Relaxed structures: YRh

Films of YRh with (110) faces were cut to different thicknesses. Each has the bulk's composition, and bare surfaces. The in-plane lattice was held at the bulk's, and all atoms relaxed.

The (110) surface of YRh (Pm-3m), 4.8 Å film, relaxed in PBEsol (GPAW):
4
Lattice="3.3857 0 0 0 4.7881 0 0 0 15.3911" pbc="T T F"
Y 1.693 0 6.432
Rh 0 2.394 6.79
Rh 0 0 8.601
Y 1.693 2.394 8.959

The (110) surface of YRh (Pm-3m), 7.2 Å film, relaxed in PBEsol (GPAW):
6
Lattice="3.3857 0 0 0 4.7881 0 0 0 17.7823" pbc="T T F"
Y 1.693 0 6.443
Rh 0 2.394 6.677
Rh 0 0 8.891
Y 1.693 2.394 8.891
Rh 0 2.394 11.105
Y 1.693 0 11.34

The (110) surface of YRh (Pm-3m), 9.6 Å film, relaxed in PBEsol (GPAW):
8
Lattice="3.3857 0 0 0 4.7881 0 0 0 20.1734" pbc="T T F"
Y 1.693 0 6.422
Rh 0 2.394 6.701
Rh 0 0 8.782
Y 1.693 2.394 8.898
Y 1.693 0 11.275
Rh 0 2.394 11.391
Rh 0 0 13.473
Y 1.693 2.394 13.751

The (110) surface of YRh (Pm-3m), 12.0 Å film, relaxed in PBEsol (GPAW):
10
Lattice="3.3857 0 0 0 4.7881 0 0 0 22.5646" pbc="T T F"
Y 1.693 0 6.417
Rh 0 2.394 6.692
Rh 0 0 8.82
Y 1.693 2.394 8.88
Y 1.693 0 11.282
Rh 0 2.394 11.282
Rh 0 0 13.745
Y 1.693 2.394 13.684
Rh 0 2.394 15.872
Y 1.693 0 16.147
